Relaxed structures: AgAuBr2Cl2

Biaxial strain was applied to AgAuBr2Cl2 in the (001) plane. Positive strain is tensile. Indices refer to the conventional cell of the ordered crystal (P-1). The atoms and the rest of the lattice relaxed, so that the only stress is the imposed one.

AgAuBr2Cl2 (P-1), -1.5% biaxial strain in the (001) plane, relaxed in r2SCAN+D3(BJ):
{"group": "P-1", "cell": {"a": 4.052, "b": 6.595, "c": 12.21, "alpha": 86.45, "beta": 80.47, "gamma": 73.18}, "sites": [["Ag", "2i", 0.4827, 0.2704, 0.7586], ["Au", "1a", 0, 0, 0], ["Au", "1g", 0, 0.5, 0.5], ["Br", "2i", 0.1485, 0.1599, 0.5998], ["Br", "2i", 0.1795, 0.142, 0.1547], ["Cl", "2i", 0.0994, 0.6717, 0.0881], ["Cl", "2i", 0.4457, 0.3703, 0.3551]]}

AgAuBr2Cl2 (P-1), -1.5% biaxial strain in the (001) plane, relaxed in rVV10:
{"group": "P-1", "cell": {"a": 4.122, "b": 6.536, "c": 12.258, "alpha": 85.53, "beta": 80.54, "gamma": 72.93}, "sites": [["Ag", "2i", 0.2475, 0.2673, 0.2409], ["Au", "1a", 0, 0, 0], ["Au", "1h", 0.5, 0.5, 0.5], ["Br", "2i", 0.2536, 0.8446, 0.5997], ["Br", "2i", 0.3431, 0.153, 0.843], ["Cl", "2i", 0.1803, 0.6382, 0.3539], ["Cl", "2i", 0.1902, 0.6666, 0.9131]]}

AgAuBr2Cl2 (P-1), -3% biaxial strain in the (001) plane, relaxed in r2SCAN+D3(BJ):
{"group": "P-1", "cell": {"a": 3.99, "b": 6.494, "c": 12.404, "alpha": 86.53, "beta": 80.76, "gamma": 73.18}, "sites": [["Ag", "2i", 0.4865, 0.2721, 0.7586], ["Au", "1a", 0, 0, 0], ["Au", "1g", 0, 0.5, 0.5], ["Br", "2i", 0.1555, 0.1574, 0.6002], ["Br", "2i", 0.1719, 0.1446, 0.1546], ["Cl", "2i", 0.0952, 0.6686, 0.0883], ["Cl", "2i", 0.4404, 0.3665, 0.3553]]}

AgAuBr2Cl2 (P-1), -3% biaxial strain in the (001) plane, relaxed in rVV10:
{"group": "P-1", "cell": {"a": 4.06, "b": 6.437, "c": 12.473, "alpha": 85.5, "beta": 80.84, "gamma": 72.93}, "sites": [["Ag", "2i", 0.2526, 0.2683, 0.241], ["Au", "1a", 0, 0, 0], ["Au", "1h", 0.5, 0.5, 0.5], ["Br", "2i", 0.2466, 0.8467, 0.6], ["Br", "2i", 0.3369, 0.1555, 0.8433], ["Cl", "2i", 0.1837, 0.6413, 0.3541], ["Cl", "2i", 0.1862, 0.6641, 0.9126]]}

AgAuBr2Cl2 (P-1), -4.5% biaxial strain in the (001) plane, relaxed in r2SCAN+D3(BJ):
{"group": "P-1", "cell": {"a": 3.929, "b": 6.393, "c": 12.597, "alpha": 86.67, "beta": 81.03, "gamma": 73.18}, "sites": [["Ag", "2i", 0.4904, 0.2734, 0.7585], ["Au", "1a", 0, 0, 0], ["Au", "1g", 0, 0.5, 0.5], ["Br", "2i", 0.1635, 0.1548, 0.6002], ["Br", "2i", 0.1637, 0.1465, 0.1547], ["Cl", "2i", 0.0908, 0.6654, 0.0883], ["Cl", "2i", 0.4341, 0.3636, 0.3552]]}

AgAuBr2Cl2 (P-1), -4.5% biaxial strain in the (001) plane, relaxed in rVV10:
{"group": "P-1", "cell": {"a": 3.997, "b": 6.336, "c": 12.691, "alpha": 85.49, "beta": 81.15, "gamma": 72.94}, "sites": [["Ag", "2i", 0.2578, 0.2689, 0.2412], ["Au", "1a", 0, 0, 0], ["Au", "1h", 0.5, 0.5, 0.5], ["Br", "2i", 0.239, 0.8491, 0.6], ["Br", "2i", 0.3297, 0.1574, 0.8433], ["Cl", "2i", 0.182, 0.6615, 0.9123], ["Cl", "2i", 0.1892, 0.6436, 0.354]]}

AgAuBr2Cl2 (P-1), -4.5% biaxial strain in the (001) plane, other dimensions held, relaxed in r2SCAN+D3(BJ):
{"group": "P-1", "cell": {"a": 3.929, "b": 6.394, "c": 12.006, "alpha": 86.44, "beta": 80.59, "gamma": 73.18}, "sites": [["Ag", "2i", 0.4545, 0.2781, 0.7606], ["Au", "1a", 0, 0, 0], ["Au", "1g", 0, 0.5, 0.5], ["Br", "2i", 0.1377, 0.1491, 0.6], ["Br", "2i", 0.1817, 0.147, 0.1573], ["Cl", "2i", 0.1298, 0.6587, 0.0851], ["Cl", "2i", 0.455, 0.3631, 0.3531]]}

AgAuBr2Cl2 (P-1), -4.5% biaxial strain in the (001) plane, other dimensions held, relaxed in rVV10:
{"group": "P-1", "cell": {"a": 3.997, "b": 6.337, "c": 12.03, "alpha": 85.69, "beta": 80.68, "gamma": 72.93}, "sites": [["Ag", "2i", 0.2261, 0.2741, 0.2388], ["Au", "1a", 0, 0, 0], ["Au", "1h", 0.5, 0.5, 0.5], ["Br", "2i", 0.2608, 0.8556, 0.5998], ["Br", "2i", 0.352, 0.1562, 0.8406], ["Cl", "2i", 0.1693, 0.6426, 0.352], ["Cl", "2i", 0.2137, 0.6534, 0.9157]]}
